Crystal record: BiInO2Te (I4mm)

BiInO2Te was modelled from BiInO2Se (I4mm; itself made from Bi2O2Se by substitution) by replacing Se by Te.

Method
LDA: plane-wave DFT (VASP), gave the structure
SevenNet-l3i5: machine-learned potential, relaxed for itself

Computing times, on virtual CPUs of a shared Intel Xeon (Granite Rapids) server
Method | k-points | One run
LDA (VASP) | 11×11×11 | not given
r2SCAN (our DFT code) | 11×11×11 | 4.3 min on 1 CPU
HSE06 (our DFT code) | 6×6×6 | 3 min on 2 CPUs
SevenNet-l3i5 | n/a | under 1 s on 1 CPU
One run is the wall time to compute the 5-atom cell from scratch, at fixed geometry with those k-points, plus any analysis of its bands, orbitals and charges, which differs between methods.

A machine-learned potential finds that this structure, once disturbed, distorts and gains at least 49 meV per atom. The density of states is a broadened average over interpolated bands, and can be 20% or more from the value at the Fermi level itself.

Structure
The crystal is tetragonal, I4mm (No. 107), with a = 3.814 Å, c = 12.578 Å. Its sites are O 4b (0, 1/2, 0.2453); Te 2a (0, 0, 0.0161); In 2a (0, 0, 0.6532); Bi 2a (0, 0, 0.3402).

Properties
Property | LDA | SevenNet-l3i5
Formation energy (eV/atom) | −1.153 | −0.956
Volume per atom (Å³) | 18.30 | 19.52
Density of states at E_F (states/eV per atom) | 0.18 | n/a

It has no band gap in LDA, and the states at the Fermi level are mainly Te p.

Stability
At 0 K, SevenNet-l3i5 finds a vibration that is very soft or unstable.